Relaxed structures: BaAg2S2

In BaAg2S2, every Ba atom was replaced by Cd or Pb. Each began in the structure of BaAg2S2, and the atoms and the lattice relaxed within its symmetry.

BaAg2S2 (P-3m1), relaxed in PBEsol (GPAW):
{"group": "P-3m1", "cell": {"a": 4.312, "c": 7.143}, "sites": [["Ag", "2d", "1/3", "2/3", 0.6279], ["Ba", "1a", 0, 0, 0], ["S", "2d", "1/3", "2/3", 0.2596]]}

BaAg2S2 (P-3m1), relaxed in vdW-DF-C09 (SIESTA):
{"group": "P-3m1", "cell": {"a": 4.32, "c": 7.119}, "sites": [["Ag", "2d", "1/3", "2/3", 0.625], ["Ba", "1a", 0, 0, 0], ["S", "2d", "1/3", "2/3", 0.255]]}

CdAg2S2 (P-3m1), unstable to distortion according to a learned potential, relaxed in vdW-DF-C09 (SIESTA):
{"group": "P-3m1", "cell": {"a": 4.061, "c": 6.713}, "sites": [["Ag", "2d", "1/3", "2/3", 0.6141], ["Cd", "1a", 0, 0, 0], ["S", "2d", "1/3", "2/3", 0.2103]]}

PbAg2S2 (P-3m1), relaxed in vdW-DF-C09 (SIESTA):
{"group": "P-3m1", "cell": {"a": 4.218, "c": 6.99}, "sites": [["Ag", "2d", "1/3", "2/3", 0.619], ["Pb", "1a", 0, 0, 0], ["S", "2d", "1/3", "2/3", 0.2398]]}

PbAg2S2 (P-3m1), held on the lattice of BaAg2S2, relaxed in PBEsol (GPAW):
{"group": "P-3m1", "cell": {"a": 4.312, "c": 7.143}, "sites": [["Ag", "2d", "1/3", "2/3", 0.6201], ["Pb", "1a", 0, 0, 0], ["S", "2d", "1/3", "2/3", 0.2445]]}

PbAg2S2 (P-3m1), held on the lattice of BaAg2S2, relaxed in vdW-DF-C09 (SIESTA):
{"group": "P-3m1", "cell": {"a": 4.32, "c": 7.117}, "sites": [["Ag", "2d", "1/3", "2/3", 0.6169], ["Pb", "1a", 0, 0, 0], ["S", "2d", "1/3", "2/3", 0.2416]]}
